Crystal record: Na2CoCrO4 (P-3m1)

Na2CoCrO4 was derived from Na2CoNiO4 (P-3m1; itself made from NaCoO2 by substitution) by replacing Ni by Cr.

Method
The geometry is from PBE (VASP, 520 eV cutoff) under symmetry constraints. Values from the machine-learned potential SevenNet-0 follow a separate relaxation.

Computing times, on virtual CPUs of a shared server
Method | k-points | One run
PBE (VASP) | 15×15×4 | 3.2 min on 16 CPUs
SevenNet-0 | n/a | under 1 s on 1 CPU
One run is the wall time to compute the 8-atom cell from scratch, at fixed geometry with those k-points, plus any analysis of its bands, orbitals and charges, which differs between methods.

In PBE, the conduction edge lies off the points of symmetry and was only roughly located, which at times puts the electron mass 10% or more off. The spins were started parallel, and another order may lie lower.

Structure
The crystal is trigonal (P-3m1). Its primitive cell in POSCAR format:
Na2CoCrO4
1.0
2.9714 0 0
-1.4857 2.5733 0
0 0 10.6121
O Na Co Cr
4 2 1 1
Direct
0.3333 0.6667 0.4002
0.6667 0.3333 0.5998
0.6667 0.3333 0.9093
0.3333 0.6667 0.0907
0.6667 0.3333 0.2444
0.3333 0.6667 0.7556
0 0 0
0 0 0.5

Na has 6 O at 2.37 to 2.38 Å; Cr has 6 O at 2.02 Å; Co has 6 O at 1.97 Å.

Properties
Property | PBE | SevenNet-0
Band gap (eV) | 0.61 | n/a
Formation energy (eV/atom) | −1.605 | n/a
Spin moment per atom (μB) | 0.38 | n/a
Volume per atom (Å³) | 10.14 | 10.70
Bulk modulus (GPa) | n/a | 84
Harmonic-mean electron mass (m_e) | 1.679 | n/a

In PBE the valence edge is mainly Cr d and O p; the conduction edge is mainly Co d.

Stability
At 0 K, SevenNet-0 finds it unstable, with imaginary vibration in a supercell of 32 atoms (down to 54i cm⁻¹).